Relaxed structures: HfSnS4

In HfSnS4, one S atom in 24 (next to 2 Hf and 1 Sn) was replaced by Cl or As. All runs used one cell of 36 atoms, in which the atoms and the lattice relaxed.

HfSnS4 (C2/m), relaxed in r2SCAN+D3(BJ) (our DFT code):
{"group": "C2/m", "cell": {"a": 12.107, "b": 3.637, "c": 6.378, "beta": 99.16}, "sites": [["Hf", "2a", 0, 0, 0], ["S", "4i", 0.121, 0.5, 0.876], ["S", "4i", 0.1214, 0, 0.3728], ["Sn", "2d", 0, 0.5, 0.5]]}

HfSnS4 (C2/m), relaxed in rVV10 (our DFT code):
{"group": "C2/m", "cell": {"a": 11.99, "b": 3.692, "c": 6.497, "beta": 98.93}, "sites": [["Hf", "2a", 0, 0, 0], ["S", "4i", 0.1235, 0.5, 0.878], ["S", "4i", 0.1247, 0, 0.3697], ["Sn", "2d", 0, 0.5, 0.5]]}

HfSnS4 (C2/m), relaxed in vdW-DF3-opt2 (Quantum ESPRESSO):
{"group": "C2/m", "cell": {"a": 11.98, "b": 3.645, "c": 6.4, "beta": 98.94}, "sites": [["Hf", "2a", 0, 0, 0], ["S", "4i", 0.1236, 0.5, 0.8783], ["S", "4i", 0.1245, 0, 0.3708], ["Sn", "2d", 0, 0.5, 0.5]]}

HfSnS4 (C2/m), relaxed in r2SCAN+rVV10 (our DFT code):
{"group": "C2/m", "cell": {"a": 12.127, "b": 3.638, "c": 6.38, "beta": 99.15}, "sites": [["Hf", "2a", 0, 0, 0], ["S", "4i", 0.121, 0.5, 0.8762], ["S", "4i", 0.1214, 0, 0.3728], ["Sn", "2d", 0, 0.5, 0.5]]}

HfSnS4 (C2/m), relaxed in HSE06+D3(BJ) (our DFT code):
{"group": "C2/m", "cell": {"a": 11.731, "b": 3.604, "c": 6.311, "beta": 99.41}, "sites": [["Hf", "2a", 0, 0, 0], ["S", "4i", 0.1252, 0, 0.3757], ["S", "4i", 0.1253, 0.5, 0.8767], ["Sn", "2d", 0, 0.5, 0.5]]}

Cl substituting for S (next to 2 Hf and 1 Sn) in HfSnS4 (C2/m), 1 in 24, relaxed in r2SCAN+D3(BJ) (our DFT code):
36
Lattice="5.5745 5.5608 5.7973 5.3007 -5.5564 -6.0527 -5.5824 7.3291 -5.9104" pbc="T T T"
Cl -0.176 1.801 -7.458
S 3.412 1.912 -7.517
S 1.581 5.161 -7.468
S -1.934 5.16 -7.385
Sn 3.489 -2.36 -6.071
Sn 3.487 4.117 -6.099
Hf 1.747 0.818 -5.958
Sn -0.138 4.327 -5.786
S 5.329 3.029 -4.695
S 3.505 6.302 -4.686
S 5.333 -3.414 -4.645
S 3.553 -0.145 -4.613
S 1.677 3.013 -4.621
S -1.895 3.011 -4.537
S -3.726 6.299 -4.516
S -0.108 6.438 -4.502
S 9.039 1.025 -1.692
S 7.216 4.305 -1.666
S 5.403 1.031 -1.602
S 3.586 4.304 -1.58
S 1.812 7.47 -1.551
S -0.041 10.736 -1.56
S 1.766 1.022 -1.521
S -0.037 4.295 -1.496
Hf 7.272 0.033 -0.209
Sn 5.435 3.213 -0.175
Hf 3.602 0.032 -0.123
Sn 1.806 3.198 -0.103
Hf 3.549 6.377 -0.072
Hf -0.005 6.47 -0.116
Sn 1.802 9.675 -0.131
Hf -0.008 12.871 -0.113
S 7.292 2.159 1.244
S 3.648 2.157 1.33
S 5.468 5.421 1.257
S 1.809 5.413 1.357

Cl substituting for S (next to 2 Hf and 1 Sn) in HfSnS4 (C2/m), 1 in 24, relaxed in rVV10 (our DFT code):
36
Lattice="5.6574 5.6887 5.7757 5.3847 -5.6842 -6.035 -5.664 7.4353 -5.8299" pbc="T T T"
S 3.466 1.904 -7.482
Cl -0.175 1.797 -7.416
S 1.608 5.248 -7.429
S -1.959 5.246 -7.345
Hf 5.378 7.418 -6.073
Sn 3.543 -2.435 -6.043
Sn 3.545 4.167 -6.038
Hf 1.784 0.804 -5.898
Sn -0.136 4.381 -5.708
S 5.418 -3.523 -4.589
S 5.415 3.036 -4.61
S 3.558 6.405 -4.595
S 3.615 -0.159 -4.549
S 1.71 3.021 -4.533
S -1.923 3.02 -4.448
S -3.775 6.402 -4.422
S -0.106 6.537 -4.417
S 9.183 1.029 -1.71
S 7.326 4.409 -1.676
S 5.486 1.037 -1.623
S 3.642 4.407 -1.589
S 1.788 1.026 -1.536
S -0.037 4.394 -1.502
S 1.842 7.59 -1.535
S -0.041 10.958 -1.539
Hf 7.386 0.032 -0.227
Sn 5.519 3.273 -0.163
Hf 3.654 0.031 -0.139
Sn 1.837 3.251 -0.095
Hf -0.005 6.592 -0.093
Sn 1.83 9.853 -0.089
Hf 3.598 6.492 -0.032
S 7.404 2.171 1.276
S 5.552 5.536 1.3
S 3.705 2.169 1.363
S 1.833 5.527 1.401

Cl substituting for S (next to 2 Hf and 1 Sn) in HfSnS4 (C2/m), 1 in 24, relaxed in vdW-DF3-opt2 (Quantum ESPRESSO):
36
Lattice="5.5852 5.6008 5.761 5.3132 -5.5964 -6.017 -5.5921 7.336 -5.8304" pbc="T T T"
S 3.418 1.886 -7.471
Cl -0.174 1.786 -7.395
S 1.585 5.172 -7.418
S -1.935 5.171 -7.336
Hf 5.307 7.321 -6.078
Sn 3.496 -2.389 -6.028
Sn 3.498 4.113 -6.029
Hf 1.753 0.799 -5.896
Sn -0.136 4.328 -5.705
S 5.346 -3.461 -4.58
S 5.343 3.002 -4.605
S 3.51 6.319 -4.594
S 3.568 -0.155 -4.542
S 1.689 2.988 -4.53
S -1.902 2.986 -4.445
S -3.727 6.316 -4.424
S -0.106 6.461 -4.415
S 9.063 1.017 -1.707
S 7.229 4.34 -1.676
S 5.414 1.023 -1.623
S 3.596 4.338 -1.591
S 1.764 1.014 -1.535
S -0.037 4.327 -1.504
S 1.818 7.484 -1.541
S -0.041 10.794 -1.546
Hf 7.288 0.031 -0.222
Sn 5.447 3.223 -0.166
Hf 3.608 0.029 -0.136
Sn 1.812 3.209 -0.096
Hf -0.005 6.496 -0.096
Sn 1.805 9.711 -0.097
Hf 3.556 6.399 -0.046
S 7.308 2.146 1.27
S 5.48 5.451 1.293
S 3.656 2.144 1.356
S 1.808 5.443 1.392

Cl substituting for S (next to 2 Hf and 1 Sn) in HfSnS4 (C2/m), 1 in 24, relaxed in r2SCAN+rVV10 (our DFT code):
36
Lattice="5.5764 5.5625 5.8055 5.3023 -5.5581 -6.061 -5.5843 7.3305 -5.918" pbc="T T T"
Cl -0.176 1.803 -7.466
S 3.412 1.912 -7.527
S 1.582 5.162 -7.478
S -1.935 5.16 -7.395
Sn 3.49 -2.361 -6.079
Sn 3.488 4.118 -6.106
Hf 1.747 0.818 -5.966
Sn -0.138 4.327 -5.795
S 5.335 -3.416 -4.651
S 5.331 3.028 -4.7
S 3.506 6.304 -4.691
S 3.555 -0.145 -4.618
S 1.678 3.013 -4.626
S -1.896 3.011 -4.542
S -3.727 6.301 -4.521
S -0.108 6.439 -4.508
S 9.042 1.024 -1.695
S 7.217 4.307 -1.668
S 5.404 1.031 -1.605
S 3.587 4.306 -1.583
S 1.813 7.472 -1.553
S -0.041 10.739 -1.562
S 1.767 1.021 -1.524
S -0.037 4.297 -1.499
Hf 7.274 0.033 -0.209
Sn 5.437 3.214 -0.175
Hf 3.603 0.031 -0.123
Sn 1.807 3.199 -0.104
Hf 3.55 6.379 -0.072
Hf -0.005 6.471 -0.116
Sn 1.803 9.677 -0.13
Hf -0.008 12.874 -0.112
S 7.295 2.159 1.246
S 3.649 2.157 1.332
S 5.47 5.422 1.259
S 1.809 5.414 1.359

Cl substituting for S (next to 2 Hf and 1 Sn) in HfSnS4 (C2/m), 1 in 24, relaxed in HSE06+D3(BJ) (our DFT code):
36
Lattice="5.5214 5.499 5.6042 5.2567 -5.4946 -5.8573 -5.5293 7.2547 -5.7202" pbc="T T T"
Cl -0.171 1.802 -7.254
S 3.382 1.902 -7.324
S 1.567 5.095 -7.275
S -1.911 5.094 -7.193
Sn 3.462 -2.33 -5.874
Sn 3.459 4.077 -5.906
Hf 1.732 0.813 -5.766
Sn -0.133 4.283 -5.594
S 5.289 -3.368 -4.451
S 5.285 3.007 -4.502
S 3.473 6.232 -4.494
S 3.528 -0.151 -4.413
S 1.668 2.992 -4.427
S -1.877 2.991 -4.343
S -3.685 6.229 -4.325
S -0.104 6.377 -4.315
S 8.961 1.024 -1.696
S 7.151 4.254 -1.662
S 5.354 1.032 -1.61
S 3.554 4.253 -1.578
S 1.798 7.398 -1.553
S -0.041 10.614 -1.561
S 1.747 1.021 -1.527
S -0.037 4.242 -1.493
Hf 7.205 0.031 -0.216
Sn 5.387 3.179 -0.173
Hf 3.571 0.03 -0.131
Sn 1.79 3.166 -0.101
Hf 3.52 6.31 -0.074
Hf -0.005 6.4 -0.111
Sn 1.785 9.573 -0.132
Hf -0.008 12.737 -0.118
S 7.229 2.14 1.241
S 3.614 2.138 1.326
S 5.42 5.351 1.262
S 1.791 5.345 1.361

As substituting for S (next to 2 Hf and 1 Sn) in HfSnS4 (C2/m), 1 in 24, spin-polarized, relaxed in r2SCAN+D3(BJ) (our DFT code):
36
Lattice="5.6344 5.5033 5.7507 5.3627 -5.4989 -6.0089 -5.6426 7.2697 -5.8791" pbc="T T T"
As -0.178 1.784 -7.55
S 3.518 1.9 -7.464
S 1.743 5.168 -7.513
S -2.098 5.167 -7.423
Sn -0.146 4.026 -6.167
Sn 3.526 -2.342 -6.01
Sn 3.524 4.1 -6.029
Hf -1.964 7.261 -5.956
Hf 1.676 7.263 -6.041
Hf 1.815 0.9 -5.889
S 5.396 -3.36 -4.572
S 3.611 -0.154 -4.551
S 1.73 3.074 -4.566
S 5.391 3.059 -4.638
S -0.111 6.164 -4.624
S 3.564 6.294 -4.625
S -1.945 3.072 -4.48
S -3.783 6.291 -4.453
S 9.128 1.01 -1.668
S 5.465 1.026 -1.559
S 7.314 4.252 -1.619
S 1.8 1.007 -1.496
S -0.036 4.214 -1.478
S 3.612 4.25 -1.532
S 1.768 7.401 -1.54
S -0.04 10.606 -1.535
Sn 5.497 3.222 -0.157
Sn 1.832 3.158 -0.087
Hf -0.004 6.384 -0.081
Sn 1.828 9.6 -0.106
Hf 3.544 6.402 -0.047
S 5.528 5.45 1.23
S 3.711 2.165 1.34
S 7.352 2.167 1.255
S 1.814 5.346 1.374
Hf 5.634 5.496 5.731

As substituting for S (next to 2 Hf and 1 Sn) in HfSnS4 (C2/m), 1 in 24, spin-polarized, relaxed in rVV10 (our DFT code):
36
Lattice="5.7031 5.6493 5.7138 5.4331 -5.6448 -5.9753 -5.7102 7.4114 -5.7934" pbc="T T T"
As -0.179 1.772 -7.572
S 1.8 5.331 -7.477
S 3.532 1.904 -7.408
S -2.154 5.329 -7.384
Sn -0.148 4.108 -6.213
Sn 3.575 -2.428 -5.977
Sn 3.567 4.17 -5.938
Hf 1.692 7.405 -5.924
Hf -1.974 7.403 -5.838
Hf 1.864 0.87 -5.749
S 5.467 -3.515 -4.508
S 3.695 -0.166 -4.463
S 1.724 3.087 -4.497
S 5.463 3.06 -4.543
S -0.109 6.266 -4.534
S 3.63 6.43 -4.526
S -1.935 3.085 -4.411
S -3.844 6.427 -4.351
S 9.228 1.028 -1.687
S 5.534 1.038 -1.562
S 7.401 4.417 -1.62
S 1.838 1.025 -1.513
S -0.037 4.35 -1.493
S 3.664 4.416 -1.532
S 1.826 7.55 -1.521
S -0.04 10.866 -1.517
Sn 5.566 3.281 -0.159
Sn 1.853 3.218 -0.089
Hf -0.005 6.541 -0.091
Sn 1.857 9.816 -0.05
Hf 3.571 6.518 0.059
S 7.447 2.185 1.288
S 5.599 5.568 1.296
S 3.756 2.184 1.375
S 1.803 5.481 1.429
Hf 5.701 5.64 5.644

As substituting for S (next to 2 Hf and 1 Sn) in HfSnS4 (C2/m), 1 in 24, spin-polarized, relaxed in r2SCAN+rVV10 (our DFT code):
36
Lattice="5.6369 5.5058 5.761 5.3647 -5.5013 -6.0194 -5.645 7.2711 -5.8879" pbc="T T T"
As -0.178 1.776 -7.565
S 3.52 1.901 -7.476
S 1.741 5.168 -7.523
S -2.097 5.166 -7.433
Sn -0.147 4.02 -6.174
Sn 3.527 -2.345 -6.021
Sn 3.525 4.101 -6.038
Hf -1.964 7.262 -5.963
Hf 1.676 7.264 -6.048
Hf 1.818 0.902 -5.897
S 5.398 -3.363 -4.581
S 3.613 -0.155 -4.559
S 1.732 3.074 -4.57
S 5.394 3.058 -4.646
S -0.111 6.165 -4.63
S 3.566 6.297 -4.632
S -1.947 3.072 -4.484
S -3.785 6.294 -4.459
S 9.13 1.008 -1.671
S 5.467 1.026 -1.561
S 7.318 4.255 -1.62
S 1.802 1.006 -1.499
S -0.036 4.216 -1.481
S 3.612 4.254 -1.533
S 1.769 7.404 -1.542
S -0.04 10.611 -1.537
Sn 5.499 3.223 -0.159
Sn 1.833 3.158 -0.088
Hf -0.005 6.385 -0.082
Sn 1.829 9.604 -0.104
Hf 3.544 6.406 -0.044
S 5.531 5.456 1.231
S 3.713 2.166 1.342
S 7.354 2.167 1.257
S 1.814 5.348 1.376
Hf 5.636 5.499 5.739

As substituting for S (next to 2 Hf and 1 Sn) in HfSnS4 (C2/m), 1 in 24, spin-polarized, relaxed in HSE06+D3(BJ) (our DFT code):
36
Lattice="5.5785 5.4435 5.5657 5.3155 -5.4391 -5.8215 -5.5866 7.1907 -5.69" pbc="T T T"
As -0.174 1.768 -7.375
S 3.486 1.885 -7.285
S 1.725 5.107 -7.316
S -2.071 5.105 -7.227
Sn -0.142 3.979 -5.974
Sn 3.496 -2.313 -5.815
Sn 3.492 4.051 -5.843
Hf 1.665 7.186 -5.834
Hf 1.792 0.891 -5.708
Hf -1.943 7.184 -5.75
S 5.344 3.034 -4.45
S 5.348 -3.324 -4.383
S 3.581 -0.155 -4.361
S 1.714 3.051 -4.377
S -0.106 6.088 -4.418
S 3.544 6.219 -4.434
S -1.92 3.05 -4.291
S -3.753 6.216 -4.262
S 9.033 1.006 -1.668
S 5.413 1.015 -1.555
S 7.246 4.196 -1.617
S 1.792 1.003 -1.498
S -0.036 4.154 -1.47
S 3.576 4.194 -1.531
S 1.753 7.326 -1.547
S -0.04 10.475 -1.537
Sn 5.445 3.186 -0.162
Sn 1.815 3.128 -0.079
Hf -0.004 6.32 -0.078
Hf 3.52 6.333 -0.052
Sn 1.813 9.491 -0.107
S 5.477 5.382 1.237
S 3.678 2.157 1.343
S 7.282 2.159 1.258
S 1.797 5.285 1.377
Hf 5.578 5.434 5.524
